Relaxed structures: SnSi3Ge4

In SnSi3Ge4, a fraction x of the Ge atoms was replaced by C. Every composition used one cell of 8 atoms with 4 of these sites, and the atoms and the lattice relaxed.

SnSi3Ge4 (Cm), relaxed in r2SCAN (VASP):
{"group": "Cm", "cell": {"a": 13.373, "b": 4.018, "c": 6.971, "beta": 99.94}, "sites": [["Ge", "2a", 0.0637, 0.5, 0.1876], ["Ge", "2a", 0.1294, 0, 0.3638], ["Ge", "2a", 0.1333, 0.5, 0.8912], ["Ge", "2a", 0.3758, 0, 0.1246], ["Si", "2a", 0.3115, 0, 0.4369], ["Si", "2a", 0.3147, 0.5, 0.9381], ["Si", "2a", 0.3626, 0.5, 0.6212], ["Sn", "2a", 0.0589, 0, 0.6866]]}

SnSi3Ge3C (Cm), relaxed in r2SCAN (VASP):
{"group": "Cm", "cell": {"a": 12.701, "b": 3.812, "c": 6.627, "beta": 99.69}, "sites": [["C", "2a", 0.3738, 0, 0.1292], ["Ge", "2a", 0.0353, 0.5, 0.184], ["Ge", "2a", 0.1272, 0, 0.3452], ["Ge", "2a", 0.1385, 0.5, 0.9153], ["Si", "2a", 0.3186, 0, 0.3925], ["Si", "2a", 0.3276, 0.5, 0.9825], ["Si", "2a", 0.3624, 0.5, 0.6149], ["Sn", "2a", 0.0666, 0, 0.6863]]}

SnSi3Ge3C (Cm), relaxed in PBEsol (GPAW):
{"group": "Cm", "cell": {"a": 12.742, "b": 3.802, "c": 6.564, "beta": 99.74}, "sites": [["C", "2a", 0.3726, 0, 0.1262], ["Ge", "2a", 0.033, 0.5, 0.1833], ["Ge", "2a", 0.1283, 0, 0.3421], ["Ge", "2a", 0.1406, 0.5, 0.9172], ["Si", "2a", 0.3196, 0, 0.3912], ["Si", "2a", 0.3305, 0.5, 0.9886], ["Si", "2a", 0.3606, 0.5, 0.6165], ["Sn", "2a", 0.0648, 0, 0.6849]]}

SnSi3Ge2C2 (Cm), relaxed in r2SCAN (VASP):
{"group": "Cm", "cell": {"a": 11.838, "b": 3.523, "c": 6.462, "beta": 99.46}, "sites": [["C", "2a", 0.1221, 0.5, 0.8478], ["C", "2a", 0.373, 0.5, 0.6622], ["Ge", "2a", 0.3598, 0, 0.0959], ["Ge", "2a", 0.4468, 0, 0.7922], ["Si", "2a", 0.1461, 0, 0.3793], ["Si", "2a", 0.1621, 0, 0.0046], ["Si", "2a", 0.2078, 0.5, 0.6051], ["Sn", "2a", 0.4324, 0.5, 0.3631]]}

SnSi3Ge2C2 (Cm), relaxed in PBEsol (GPAW):
{"group": "Cm", "cell": {"a": 11.784, "b": 3.465, "c": 6.525, "beta": 99.18}, "sites": [["C", "2a", 0.1218, 0.5, 0.846], ["C", "2a", 0.3729, 0.5, 0.6639], ["Ge", "2a", 0.3591, 0, 0.0953], ["Ge", "2a", 0.4469, 0, 0.7919], ["Si", "2a", 0.1486, 0, 0.3754], ["Si", "2a", 0.1593, 0, 0.0008], ["Si", "2a", 0.2074, 0.5, 0.6069], ["Sn", "2a", 0.434, 0.5, 0.3698]]}

SnSi3GeC3 (Cm), relaxed in r2SCAN (VASP):
{"group": "Cm", "cell": {"a": 11.248, "b": 3.407, "c": 6.022, "beta": 99.71}, "sites": [["C", "2a", 0.1286, 0.5, 0.8767], ["C", "2a", 0.359, 0, 0.0848], ["C", "2a", 0.3745, 0.5, 0.6539], ["Ge", "2a", 0.4423, 0, 0.8146], ["Si", "2a", 0.1384, 0, 0.3789], ["Si", "2a", 0.19, 0, 0.0251], ["Si", "2a", 0.203, 0.5, 0.6123], ["Sn", "2a", 0.4142, 0.5, 0.3036]]}

SnSi3GeC3 (Cm), relaxed in PBEsol (GPAW):
{"group": "Cm", "cell": {"a": 11.233, "b": 3.393, "c": 6.026, "beta": 99.67}, "sites": [["C", "2a", 0.1283, 0.5, 0.8772], ["C", "2a", 0.3594, 0, 0.0852], ["C", "2a", 0.3751, 0.5, 0.6536], ["Ge", "2a", 0.4429, 0, 0.8148], ["Si", "2a", 0.138, 0, 0.3773], ["Si", "2a", 0.1898, 0, 0.0236], ["Si", "2a", 0.2034, 0.5, 0.6142], ["Sn", "2a", 0.413, 0.5, 0.3041]]}

SnSi3C4 (Cm), relaxed in r2SCAN (VASP):
{"group": "Cm", "cell": {"a": 10.186, "b": 2.951, "c": 6.421, "beta": 96.73}, "sites": [["C", "2a", 0.0974, 0.5, 0.8696], ["C", "2a", 0.3668, 0, 0.0178], ["C", "2a", 0.3897, 0.5, 0.71], ["C", "2a", 0.4433, 0, 0.8283], ["Si", "2a", 0.1592, 0, 0.3639], ["Si", "2a", 0.1817, 0, 0.0055], ["Si", "2a", 0.2047, 0.5, 0.6457], ["Sn", "2a", 0.4072, 0.5, 0.3092]]}

SnSi3C4 (Cm), relaxed in PBEsol (GPAW):
{"group": "Cm", "cell": {"a": 10.185, "b": 2.913, "c": 6.454, "beta": 96.72}, "sites": [["C", "2a", 0.0955, 0.5, 0.8678], ["C", "2a", 0.3671, 0, 0.0155], ["C", "2a", 0.3902, 0.5, 0.715], ["C", "2a", 0.4432, 0, 0.8266], ["Si", "2a", 0.1604, 0, 0.3622], ["Si", "2a", 0.1817, 0, 0.0048], ["Si", "2a", 0.205, 0.5, 0.6477], ["Sn", "2a", 0.407, 0.5, 0.3104]]}
